Relaxed structures: CoNiSi4

In CoNiSi4, one Ni atom in 4 was replaced by Mn, Fe or Cu. All runs used one cell of 24 atoms, in which the atoms and the lattice relaxed.

Mn substituting for Ni in CoNiSi4 (P4/mmm), 1 in 4, spin-polarized, relaxed in PBE (VASP):
{"group": "I4/mmm", "cell": {"a": 7.612, "c": 10.8}, "sites": [["Co", "8f", 0.25, 0.25, 0.25], ["Mn", "2a", 0, 0, 0], ["Ni", "2b", 0, 0, 0.5], ["Ni", "4c", 0, 0.5, 0], ["Si", "16n", 0, 0.2474, 0.1265], ["Si", "16n", 0, 0.2508, 0.3727]]}

Fe substituting for Ni in CoNiSi4 (P4/mmm), 1 in 4, relaxed in PBE (VASP):
{"group": "I4/mmm", "cell": {"a": 7.603, "c": 10.76}, "sites": [["Co", "8f", 0.25, 0.25, 0.25], ["Fe", "2a", 0, 0, 0], ["Ni", "2b", 0, 0, 0.5], ["Ni", "4c", 0, 0.5, 0], ["Si", "16n", 0, 0.2463, 0.1256], ["Si", "16n", 0, 0.2512, 0.3724]]}

Cu substituting for Ni in CoNiSi4 (P4/mmm), 1 in 4, relaxed in PBE (VASP):
{"group": "I4/mmm", "cell": {"a": 7.652, "c": 10.784}, "sites": [["Co", "8f", 0.25, 0.25, 0.25], ["Cu", "2a", 0, 0, 0], ["Ni", "2b", 0, 0, 0.5], ["Ni", "4c", 0, 0.5, 0], ["Si", "16n", 0, 0.2489, 0.3735], ["Si", "16n", 0, 0.2548, 0.1294]]}
